Monoclinic Ir3PtPd3Al from first principles

This crystal was modelled from Pt4Pd3Al (I4/mmm) by replacing 75% of the Pt by Ni in an ordered pattern, then replacing Ni by Ir.

Method
The DFT code relaxed the cell in PBEsol, with the DFT code's soft PAW datasets, plane waves to 420 eV, Gaussian smearing of 0.1 eV. That geometry also served for the hybrid HSE06. A copy was also relaxed with the machine-learned potential PET-OMat-S.

Computing times, on virtual CPUs of a shared AMD EPYC server
Method | k-points | One run
PBEsol | 6×6×6 | 2 min on 1 CPU
r2SCAN | 6×6×6 | 87 s on 2 CPUs
HSE06 | 6×6×6 | 2 min on 16 CPUs
PET-OMat-S | n/a | under 1 s on 1 CPU
One run is the wall time to compute the 16-atom cell from scratch, at fixed geometry with those k-points, plus any analysis of its bands, orbitals and charges, which differs between methods.

HSE06 tends to make a metal's bands too wide and its moments too large, so a GGA is often nearer to measurement. The density of states is a broadened average over interpolated bands, and can be 20% or more from the value at the Fermi level itself.

Structure
The crystal is monoclinic (C2/c). Its primitive cell in fractional coordinates:
a, b, c = 5.424, 5.425, 8.195 Å; α, β, γ = 109.33°, 89.96°, 90.11°
Al 0 0.5 0
Al 0.5 0 0
Pd 0 0 0
Pd 0.5 0.5 0
Pd 0.0005 0.2458 0.4947
Pd 0.4995 0.7489 0.4947
Pd 0.5005 0.2511 0.5053
Pd 0.9995 0.7542 0.5053
Ir 0.75 0.3735 0.247
Ir 0.25 0.8729 0.2458
Ir 0.75 0.1271 0.7542
Ir 0.25 0.6265 0.753
Ir 0.75 0.8728 0.2456
Ir 0.25 0.1272 0.7544
Pt 0.25 0.3712 0.2424
Pt 0.75 0.6288 0.7576

Properties
Formation energy (eV/atom): PBEsol gives −0.145, PET-OMat-S gives −0.149
Volume per atom (Å³): PBEsol gives 14.22, PET-OMat-S gives 14.75
Bulk modulus (GPa): PBEsol gives 269, PET-OMat-S gives 232
Density of states within 0.4 eV of E_F (states/eV per atom): PBEsol gives 1.00, HSE06 gives 0.67

It has no band gap in PBEsol, and the states at the Fermi level are mainly Ir d and Pd d. It has none in HSE06 either.

Stability
At 0 K, PBEsol finds no imaginary vibration at the zone centre.